Relaxed structures: Fe3Co2Ni

The amount of Pt in Fe3Co2Ni was varied, by putting it in place of one Ni atom in cells of 54 and 24 atoms. In each cell the atoms and the lattice relaxed.

Pt substituting for Ni in Fe3Co2Ni (P4/mmm), 11.1% Pt, spin-polarized, relaxed in PBE:
{"group": "P4/mmm", "cell": {"a": 8.624, "c": 8.46}, "sites": [["Co", "2g", 0, 0, 0.3303], ["Co", "8r", 0.334, 0.334, 0.3344], ["Co", "8s", 0, 0.334, 0.3326], ["Fe", "1d", 0.5, 0.5, 0.5], ["Fe", "2h", 0.5, 0.5, 0.1789], ["Fe", "4k", 0.1657, 0.1657, 0.5], ["Fe", "4o", 0.1664, 0.5, 0.5], ["Fe", "8r", 0.1746, 0.1746, 0.172], ["Fe", "8t", 0.164, 0.5, 0.1636], ["Ni", "4j", 0.3454, 0.3454, 0], ["Ni", "4l", 0, 0.3215, 0], ["Pt", "1a", 0, 0, 0]]}

Pt substituting for Ni in Fe3Co2Ni (P4/mmm), 25% Pt, spin-polarized, relaxed in PBE:
{"group": "I4/mmm", "cell": {"a": 5.452, "c": 18.951}, "sites": [["Co", "4e", 0, 0, 0.1713], ["Co", "4e", 0, 0, 0.327], ["Co", "8g", 0, 0.5, 0.1719], ["Fe", "8f", 0.25, 0.25, 0.25], ["Fe", "16m", 0.2448, 0.2448, 0.4102], ["Ni", "2b", 0, 0, 0.5], ["Ni", "4c", 0, 0.5, 0], ["Pt", "2a", 0, 0, 0]]}
